Crystal record: Ag2SiSe3 (C2/c)

This crystal was built from Ag2SiS3 (C2/c) by replacing S by Se.

Method
The geometry is from HSE06 (our DFT code, 420 eV cutoff) under symmetry constraints. Values from r2SCAN (our DFT code) and the machine-learned potential PET-OMat-S follow a separate relaxation.

Computing times, on virtual CPUs of a shared AMD EPYC server
Method | k-points | One run
HSE06 (our DFT code) | 5×5×4 | 64 s on 8 CPUs
r2SCAN (our DFT code) | 5×5×4 | 1.7 min on 1 CPU
HISS (our DFT code) | 3×3×3 | 80 s on 2 CPUs
PET-OMat-S | n/a | under 1 s on 1 CPU
One run is the wall time to compute the 12-atom cell from scratch, at fixed geometry with those k-points, plus any analysis of its bands, orbitals and charges, which differs between methods.

Structure
The crystal is monoclinic (C2/c). Its primitive cell in fractional coordinates:
a, b, c = 7.057, 7.057, 6.769 Å; α, β, γ = 95.21°, 95.21°, 65.77°
Si 0.577 0.423 0.25
Si 0.423 0.577 0.75
Se 0.8786 0.1214 0.25
Se 0.1214 0.8786 0.75
Se 0.7008 0.5505 0.9663
Se 0.2992 0.4495 0.0337
Se 0.4495 0.2992 0.5337
Se 0.5505 0.7008 0.4663
Ag 0.1342 0.1834 0.0091
Ag 0.8658 0.8166 0.9909
Ag 0.8166 0.8658 0.4909
Ag 0.1834 0.1342 0.5091

Properties
Band gap (eV): HSE06 gives 1.08, r2SCAN gives 0.55
Formation energy (eV/atom): HSE06 gives −0.262, r2SCAN gives −0.212, PET-OMat-S gives −0.173
Volume per atom (Å³): HSE06 gives 25.47, r2SCAN gives 24.92, PET-OMat-S gives 25.97
Harmonic-mean electron mass (m_e): r2SCAN gives 0.112

In HSE06 the gap is nearly direct. Local-orbital LDA in the program CP2K disagrees on the band gap, giving 0.00 eV. PBEsol in our DFT code disagrees on the band gap, giving 0.06 eV.

Stability
At 0 K, PBEsol in our DFT code finds it unstable, with imaginary vibration at the zone centre (down to 47i cm⁻¹).